Relaxed structures: GaAlAs2

One point defect at a time was put into GaAlAs2: Al vacancy; As-on-Ga antisite. The perfect cell has 40 atoms. Its lattice was held, and the atoms relaxed.

GaAlAs2 (Cm), relaxed in PBEsol:
{"group": "Cm", "cell": {"a": 7.487, "b": 12.292, "c": 3.701, "beta": 119.63}, "sites": [["Al", "4b", 0.4978, 0.1278, 0.9977], ["As", "2a", 0.3204, 0.5, 0.32], ["As", "2a", 0.3441, 0, 0.3438], ["As", "4b", 0.1673, 0.2471, 0.6676], ["Ga", "4b", 0.0026, 0.1225, 0.0027]]}

A neutral Al vacancy in GaAlAs2 (Cm), 40-atom cell, relaxed in PBEsol:
39
Lattice="5.5519 6.1461 3.254 5.5519 -6.1461 3.254 7.4025 0 -6.508" pbc="T T T"
As 7.41 0.009 -4.278
As 11.099 0.104 -4.332
Al 9.255 -1.52 -3.359
Al 12.935 1.607 -3.256
Ga 12.971 -4.644 -3.176
Al 9.221 1.575 -3.232
Ga 12.981 4.64 -3.205
As 11.101 -3.033 -2.37
As 7.378 -3.07 -2.204
As 14.782 -3.056 -2.14
As 7.421 3.07 -2.126
As 11.102 3.104 -2.091
As 1.872 -0.022 -1.162
As 5.532 -0.053 -1.127
As 9.31 -0.08 -1.143
As 12.891 -0.066 -1.13
Ga 11.08 -2.065 -0.118
Al 7.456 4.619 -0.071
Al 7.421 -4.564 -0.034
Ga 3.724 -1.533 0.015
Ga 7.366 -1.46 0.026
Ga 3.711 1.542 -0.018
Ga 7.394 1.53 0.002
Ga 14.772 1.497 0.047
Al 11.11 4.721 -0.026
Ga 14.776 -1.482 0.124
Ga 11.106 1.382 0.055
As 5.581 -3.094 1.149
As 9.142 -2.961 1.138
As 9.304 3.039 1.051
As 5.562 3.102 1.07
As 11.115 0.008 2.231
As 7.383 0.09 2.246
As 14.842 0.077 2.262
Al 5.561 -1.499 3.188
Al 9.217 -1.521 3.264
Al 9.305 1.57 3.251
As 7.442 3.045 4.337
As 9.244 -0.033 5.393

A neutral As-on-Ga antisite in GaAlAs2 (Cm), 40-atom cell, relaxed in PBEsol (doubtful: the result may have an error that comes from the set-up or the analysis):
40
Lattice="5.5519 6.1461 3.254 5.5519 -6.1461 3.254 7.4025 0 -6.508" pbc="T T T"
As 11.1 0.009 -4.283
As 7.392 0.01 -4.249
Al 9.233 -1.576 -3.272
Al 9.259 1.565 -3.267
Ga 12.977 -4.629 -3.229
Ga 12.93 4.665 -3.191
As 7.399 -3.116 -2.156
As 11.106 -3.093 -2.173
As 14.818 -3.1 -2.157
As 7.409 3.101 -2.182
As 11.099 3.098 -2.162
As 14.789 3.111 -2.169
As 1.84 -0.059 -1.165
As 5.557 -0.03 -1.17
As 9.257 -0.025 -1.159
As 12.969 -0.018 -1.178
Al 7.422 4.572 -0.051
Al 7.407 -4.578 0.003
Al 11.096 -4.566 -0.01
Ga 3.696 -1.554 -0.006
Ga 7.395 -1.504 0.029
Ga 11.123 -1.496 0.014
Ga 14.816 -1.483 0.048
As 3.711 1.519 0.019
Ga 7.383 1.51 -0.004
Ga 11.105 1.5 0.025
Ga 14.809 1.521 0.007
Al 11.094 4.559 -0.024
As 5.547 -3.039 1.086
As 9.254 -3.047 1.106
As 9.24 3.019 1.074
As 5.54 3.052 1.092
As 7.401 0.007 2.231
As 11.118 0.003 2.239
As 14.814 0.007 2.236
Al 5.558 -1.565 3.215
Al 9.254 -1.513 3.241
Al 5.547 1.576 3.238
Al 9.25 1.572 3.237
As 9.262 0.015 5.353
